NiPbC (F-43m)

This crystal was modelled from NiSiC (F-43m; itself made from NiSi2 by substitution) by replacing Si by Pb.

Structure relaxed by PBEsol in the program VASP. Relaxed separately: the machine-learned potential MACE-MPA-0 and PBE (our DFT code).

Computing times, on virtual CPUs of a shared Intel Xeon (Granite Rapids) server
Method | k-points | One run
PBEsol (VASP) | 14×14×14 | not given
PBE (our DFT code) | 14×14×14 | 12 s on 1 CPU
r2SCAN (our DFT code) | 14×14×14 | 24 s on 1 CPU
MACE-MPA-0 | n/a | under 1 s on 1 CPU
One run is the wall time to compute the 3-atom cell from scratch, at fixed geometry with those k-points, plus any analysis of its bands, orbitals and charges, which differs between methods.

A machine-learned potential finds that this structure, once disturbed, distorts and gains at least 786 meV per atom. The density of states is a broadened average over interpolated bands, and can be 20% or more from the value at the Fermi level itself. The properties listed below are for a state with no moment on Ni. The formation energy's elemental references include diamond-cubic C.

The crystal is cubic (F-43m). Its primitive cell in JSON:
{"lattice_angstrom": [[0.0, 2.837, 2.837], [2.837, 0.0, 2.837], [2.837, 2.837, 0.0]], "species": ["C", "Pb", "Ni"], "fractional": [[0.25, 0.25, 0.25], [0.75, 0.75, 0.75], [0.0, 0.0, 0.0]]}

At 0 K, PBEsol finds it unstable, with imaginary vibration at the zone centre (down to 165i cm⁻¹). In PBEsol it is unstable against its elements.

Property | Method and value
Formation energy (eV/atom) | PBEsol gives 1.527, MACE-MPA-0 gives 1.491, PBE gives 1.523
Volume per atom (Å³) | PBEsol gives 15.22, MACE-MPA-0 gives 15.76, PBE gives 16.00
Density of states at E_F (states/eV per atom) | PBEsol gives 0.54, PBE gives 0.59
Highest phonon at Γ (cm⁻¹) | PBEsol gives 212, MACE-MPA-0 gives 192, PBE gives 197

It has no band gap in PBEsol, and the states at the Fermi level are mainly Ni d and C p. Local-orbital BLYP in the program SIESTA disagrees on the volume per atom, giving 17.43 Å³.